Relaxed structures: CaScPt4

One point defect at a time was put into CaScPt4: Sc-on-Ca antisite; Pt-on-Sc antisite. The perfect cell has 24 atoms. Its lattice was held, and the atoms relaxed.

CaScPt4 (F-43m), relaxed in r2SCAN (VASP):
{"group": "F-43m", "cell": {"a": 7.564}, "sites": [["Ca", "4b", 0, 0, 0.5], ["Pt", "16e", 0.125, 0.125, 0.875], ["Sc", "4c", 0.25, 0.25, 0.25]]}

A neutral Sc-on-Ca antisite in CaScPt4 (F-43m), 24-atom cell, relaxed in r2SCAN (VASP):
{"group": "Cmm2", "cell": {"a": 10.697, "b": 10.697, "c": 7.564}, "sites": [["Ca", "2a", 0, 0, 0.4972], ["Ca", "4c", 0.25, 0.25, 0.9987], ["Pt", "4d", 0.1235, 0.5, 0.1607], ["Pt", "4d", 0.1262, 0, 0.0966], ["Pt", "4e", 0, 0.1267, 0.8479], ["Pt", "4e", 0, 0.3761, 0.9024], ["Pt", "8f", 0.1253, 0.282, 0.623], ["Pt", "8f", 0.2238, 0.1266, 0.3736], ["Sc", "2b", 0, 0.5, 0.5014], ["Sc", "4d", 0.2476, 0, 0.7447], ["Sc", "4e", 0, 0.2531, 0.2541]]}

A neutral Sc-on-Ca antisite in CaScPt4 (F-43m), 24-atom cell, relaxed in PBEsol (VASP):
{"group": "Cmm2", "cell": {"a": 10.622, "b": 10.622, "c": 7.511}, "sites": [["Ca", "2a", 0, 0, 0.4991], ["Ca", "4c", 0.25, 0.25, 0.999], ["Pt", "4d", 0.1235, 0.5, 0.155], ["Pt", "4d", 0.1257, 0, 0.1019], ["Pt", "4e", 0, 0.1265, 0.8524], ["Pt", "4e", 0, 0.3764, 0.8969], ["Pt", "8f", 0.1248, 0.2771, 0.6226], ["Pt", "8f", 0.2282, 0.1258, 0.3748], ["Sc", "2b", 0, 0.5, 0.499], ["Sc", "4d", 0.2498, 0, 0.7461], ["Sc", "4e", 0, 0.2512, 0.2525]]}

A neutral Pt-on-Sc antisite in CaScPt4 (F-43m), 24-atom cell, relaxed in r2SCAN (VASP):
{"group": "P-43m", "cell": {"a": 7.564}, "sites": [["Ca", "4e", 0.234, 0.234, 0.234], ["Pt", "1a", 0, 0, 0], ["Pt", "4e", 0.3768, 0.3768, 0.6232], ["Pt", "12i", 0.1288, 0.1288, 0.6206], ["Sc", "3c", 0, 0.5, 0.5]]}
